Relaxed structures: AgHg2AlTe4

In AgHg2AlTe4, a fraction x of the Hg atoms was replaced by Cd. Every composition used one cell of 8 atoms with 2 of these sites, and the atoms and the lattice relaxed.

AgHg2AlTe4 (I-42m), relaxed in HSE06 (VASP):
{"group": "I-42m", "cell": {"a": 6.472, "c": 12.617}, "sites": [["Ag", "2a", 0, 0, 0], ["Al", "2b", 0, 0, 0.5], ["Hg", "4d", 0, 0.5, 0.25], ["Te", "8i", 0.2385, 0.2385, 0.617]]}

AgHg2AlTe4 (I-42m), relaxed in PBEsol (VASP):
{"group": "I-42m", "cell": {"a": 6.395, "c": 12.589}, "sites": [["Ag", "2a", 0, 0, 0], ["Al", "2b", 0, 0, 0.5], ["Hg", "4d", 0, 0.5, 0.25], ["Te", "8i", 0.2428, 0.2428, 0.6166]]}

AgHg2AlTe4 (I-42m), relaxed in LDA (GPAW):
{"group": "I-42m", "cell": {"a": 6.307, "c": 12.448}, "sites": [["Ag", "2a", 0, 0, 0], ["Al", "2b", 0, 0, 0.5], ["Hg", "4d", 0, 0.5, 0.25], ["Te", "8i", 0.2439, 0.2439, 0.6168]]}

AgCdHgAlTe4 (I-4), relaxed in PBEsol (VASP):
{"group": "I-4", "cell": {"a": 6.389, "c": 12.58}, "sites": [["Ag", "2a", 0, 0, 0], ["Al", "2b", 0, 0, 0.5], ["Cd", "2d", 0, 0.5, 0.75], ["Hg", "2c", 0, 0.5, 0.25], ["Te", "8g", 0.2417, 0.243, 0.6169]]}

AgCdHgAlTe4 (I-4), relaxed in r2SCAN (VASP):
{"group": "I-4", "cell": {"a": 6.465, "c": 12.627}, "sites": [["Ag", "2a", 0, 0, 0], ["Al", "2b", 0, 0, 0.5], ["Cd", "2d", 0, 0.5, 0.75], ["Hg", "2c", 0, 0.5, 0.25], ["Te", "8g", 0.2384, 0.2398, 0.6168]]}

AgCdHgAlTe4 (I-4), relaxed in LDA (GPAW):
{"group": "I-4", "cell": {"a": 6.296, "c": 12.43}, "sites": [["Ag", "2a", 0, 0, 0], ["Al", "2b", 0, 0, 0.5], ["Cd", "2d", 0, 0.5, 0.75], ["Hg", "2c", 0, 0.5, 0.25], ["Te", "8g", 0.2422, 0.2448, 0.6174]]}

AgCd2AlTe4 (I-42m), relaxed in LDA (GPAW):
{"group": "I-42m", "cell": {"a": 6.289, "c": 12.399}, "sites": [["Ag", "2a", 0, 0, 0], ["Al", "2b", 0, 0, 0.5], ["Cd", "4d", 0, 0.5, 0.25], ["Te", "8i", 0.2431, 0.2431, 0.6181]]}
